Tetragonal Sc8TeO3 from first principles

This crystal was modelled from Sc2S (P4/nmm) by replacing 25% of the S by Te in an ordered pattern, then replacing S by O.

r2SCAN: meta-GGA DFT (VASP), gave the structure
PBEsol: plane-wave DFT (VASP), relaxed for itself
MACE-MPA-0: machine-learned potential, relaxed for itself

Computing times, on virtual CPUs of a shared AMD EPYC server
Method | k-points | One run
r2SCAN (VASP) | 6×6×6 | 4.1 min on 6 CPUs
PBEsol (VASP) | 6×6×6 | 4.3 min on 2 CPUs
MACE-MPA-0 | n/a | under 1 s on 1 CPU
One run is the wall time to compute the 12-atom cell from scratch, at fixed geometry with those k-points, plus any analysis of its bands, orbitals and charges, which differs between methods.

An atom moved by 1.5 Å as the cell relaxed, so its bonds may not be those that it was built with. The cell's proportions changed by 56% as it relaxed. A machine-learned potential finds that this structure, once disturbed, distorts and gains at least 45 meV per atom. The density of states is a broadened average over interpolated bands, and can be 20% or more from the value at the Fermi level itself.

data_Sc8TeO3
_symmetry_space_group_name_H-M 'I4mm'
_symmetry_Int_Tables_number 107
_cell_length_a 4.437
_cell_length_b 4.437
_cell_length_c 23.583
_cell_angle_alpha 90
_cell_angle_beta 90
_cell_angle_gamma 90
loop_
_atom_site_label
_atom_site_fract_x
_atom_site_fract_y
_atom_site_fract_z
Te1 0 0 0.887
O1 0 0 0.4826
O2 0 0.5 0.0704
Sc1 0 0 0.7636
Sc2 0 0 0.2754
Sc3 0 0.5 0.1748
Sc4 0 0 0.0757
Sc5 0 0 0.5754
Sc6 0 0.5 0.475

At 0 K, MACE-MPA-0 finds it unstable against strain.

Formation energy (eV/atom): r2SCAN gives −1.689, PBEsol gives −1.614, MACE-MPA-0 gives −1.607
Volume per atom (Å³): r2SCAN gives 19.35, PBEsol gives 18.60, MACE-MPA-0 gives 19.75
Density of states within 0.4 eV of E_F (states/eV per atom): r2SCAN gives 0.88, PBEsol gives 0.94

It has no band gap in r2SCAN, and the states at the Fermi level are mainly Sc d.